Relaxed structures: Hf3Rh2NiGa3

One point defect at a time was put into Hf3Rh2NiGa3: Rh vacancy; Ga-on-Hf antisite. The perfect cell has 27 atoms. Its lattice was held, and the atoms relaxed.

Hf3Rh2NiGa3 (P31m), relaxed in r2SCAN:
{"group": "P31m", "cell": {"a": 7.137, "c": 3.291}, "sites": [["Ga", "3c", 0, 0.7412, 0.5001], ["Hf", "3c", 0, 0.3942, 0], ["Ni", "1a", 0, 0, 0.0002], ["Rh", "2b", "1/3", "2/3", 0.4998]]}

Hf3Rh2NiGa3 (P31m), relaxed in PBEsol:
{"group": "P31m", "cell": {"a": 7.082, "c": 3.29}, "sites": [["Ga", "3c", 0, 0.2588, 0.4999], ["Hf", "3c", 0, 0.6055, 0], ["Ni", "1a", 0, 0, 0.9998], ["Rh", "2b", "1/3", "2/3", 0.5002]]}

A neutral Rh vacancy in Hf3Rh2NiGa3 (P31m), 27-atom cell, relaxed in r2SCAN:
{"group": "R3", "cell": {"a": 12.361, "c": 9.874}, "sites": [["Ga", "9b", 0.0823, 0.839, 0.164], ["Ga", "9b", 0.0844, 0.5789, 0.4988], ["Ga", "9b", 0.0863, 0.5802, 0.1708], ["Hf", "9b", 0.1957, 0.0675, 0.3346], ["Hf", "9b", 0.1957, 0.0665, 0.9979], ["Hf", "9b", 0.2, 0.4603, 0.3338], ["Ni", "9b", 0.0008, 0.6685, 0.3335], ["Rh", "3a", 0, 0, 0.5081], ["Rh", "3a", 0, 0, 0.8258], ["Rh", "9b", 0.0011, 0.331, 0.1664]]}

A neutral Rh vacancy in Hf3Rh2NiGa3 (P31m), 27-atom cell, relaxed in PBEsol:
{"group": "R3", "cell": {"a": 12.267, "c": 9.87}, "sites": [["Ga", "9b", 0.0824, 0.8391, 0.4973], ["Ga", "9b", 0.084, 0.5788, 0.8314], ["Ga", "9b", 0.0862, 0.5802, 0.5048], ["Hf", "9b", 0.1947, 0.0654, 0.3313], ["Hf", "9b", 0.1949, 0.0667, 0.6679], ["Hf", "9b", 0.1996, 0.4598, 0.6671], ["Ni", "9b", 0.0003, 0.6686, 0.6668], ["Rh", "3a", 0, 0, 0.158], ["Rh", "3a", 0, 0, 0.8425], ["Rh", "9b", 0.0012, 0.3312, 0.4998]]}

A neutral Ga-on-Hf antisite in Hf3Rh2NiGa3 (P31m), 27-atom cell, relaxed in r2SCAN:
27
Lattice="7.1365 0 3.2913 -3.5683 6.1804 3.2913 -3.5683 -6.1804 3.2913" pbc="T T T"
Ni -0.014 0 0.141
Ni 0.006 0 3.134
Hf 2.829 0 3.189
Hf -1.462 -2.376 3.289
Hf -1.462 2.376 3.289
Rh 0.014 -4.135 4.824
Ga 0.918 -1.567 4.848
Ga 0.918 1.567 4.848
Rh 0.014 4.135 4.824
Ga -2.649 -4.485 4.917
Rh 3.541 -2.04 4.936
Ga 5.219 0 4.9
Rh 3.541 2.04 4.936
Ga -2.649 4.485 4.917
Ga -1.762 0 4.982
Rh -3.582 -1.993 5.055
Rh -3.582 1.993 5.055
Hf 2.105 -3.677 6.589
Hf -1.305 -2.433 6.569
Ga -4.356 0 6.603
Ni 0.08 0 6.614
Hf 2.795 0 6.648
Hf -1.305 2.433 6.569
Hf 2.105 3.677 6.589
Ga -1.771 0 8.226
Ga 0.907 -1.576 8.34
Ga 0.907 1.576 8.34

A neutral Ga-on-Hf antisite in Hf3Rh2NiGa3 (P31m), 27-atom cell, relaxed in PBEsol:
27
Lattice="7.0824 0 3.2899 -3.5412 6.1335 3.2899 -3.5412 -6.1335 3.2899" pbc="T T T"
Ni -0.013 0 0.155
Ni 0.001 0 3.116
Hf 2.806 0 3.18
Hf -1.457 -2.356 3.285
Hf -1.457 2.356 3.285
Rh 0.017 -4.101 4.819
Ga 0.907 -1.551 4.837
Ga 0.907 1.551 4.837
Rh 0.017 4.101 4.819
Ga -2.627 -4.439 4.915
Rh 3.512 -2.024 4.926
Ga 5.17 0 4.891
Rh 3.512 2.024 4.926
Ga -2.627 4.439 4.915
Ga -1.747 0 4.978
Rh -3.555 -1.973 5.065
Rh -3.555 1.973 5.065
Hf 2.088 -3.637 6.588
Hf -1.288 -2.41 6.566
Ga -4.312 0 6.612
Ni 0.084 0 6.612
Hf 2.777 0 6.642
Hf -1.288 2.41 6.566
Hf 2.088 3.637 6.588
Ga -1.755 0 8.229
Ga 0.899 -1.561 8.346
Ga 0.899 1.561 8.346
